Crystal record: Au2CuAl3 (P-3m1)

Au2CuAl3 was built from Pd2CuAl3 (P-3m1) by replacing Pd by Au.

How was it computed?
The geometry is from PBEsol (our DFT code, 420 eV cutoff) under symmetry constraints. Values from the hybrid HSE06 (our DFT code) and the machine-learned potential MACE-MPA-0 follow a separate relaxation.

Computing times, on virtual CPUs of a shared AMD EPYC server
Method | k-points | One run
PBEsol (our DFT code) | 11×11×7 | 31 s on 1 CPU
r2SCAN (our DFT code) | 11×11×7 | 29 s on 1 CPU
TM (VASP) | 11×11×7 | not given
HSE06 (our DFT code) | 9×9×6 | 46 s on 6 CPUs
MACE-MPA-0 | n/a | under 1 s on 1 CPU
One run is the wall time to compute the 6-atom cell from scratch, at fixed geometry with those k-points, plus any analysis of its bands, orbitals and charges, which differs between methods.

A machine-learned potential finds that this structure, once disturbed, distorts and gains at least 47 meV per atom. PBEsol: This metal's shear constants change too much with the k-mesh or smearing to give. HSE06 tends to make a metal's bands too wide and its moments too large, so a GGA is often nearer to measurement. The density of states is a broadened average over interpolated bands, and can be 20% or more from the value at the Fermi level itself.

Where are the atoms?
data_Au2CuAl3
_symmetry_space_group_name_H-M 'P-3m1'
_symmetry_Int_Tables_number 164
_cell_length_a 4.346
_cell_length_b 4.346
_cell_length_c 5.577
_cell_angle_alpha 90
_cell_angle_beta 90
_cell_angle_gamma 120
loop_
_atom_site_label
_atom_site_fract_x
_atom_site_fract_y
_atom_site_fract_z
Al1 0 0 0.5
Al2 0.6667 0.3333 0.18
Cu1 0 0 0
Au1 0.3333 0.6667 0.2896

What is known of its stability?
At 0 K, PBEsol finds it unstable against strain.

What does the calculation predict?
Formation energy (eV/atom): PBEsol gives −0.258, HSE06 gives −0.244, MACE-MPA-0 gives −0.240
Volume per atom (Å³): PBEsol gives 15.20, HSE06 gives 15.51, MACE-MPA-0 gives 15.68
Density of states at E_F (states/eV per atom): PBEsol gives 0.25, HSE06 gives 0.22
Highest phonon at Γ (cm⁻¹): PBEsol gives 270, HSE06 gives 272, MACE-MPA-0 gives 247

It has no band gap in PBEsol. It has none in HSE06 either. Local-orbital vdW-DF in the program SIESTA disagrees on the volume per atom, giving 17.07 Å³.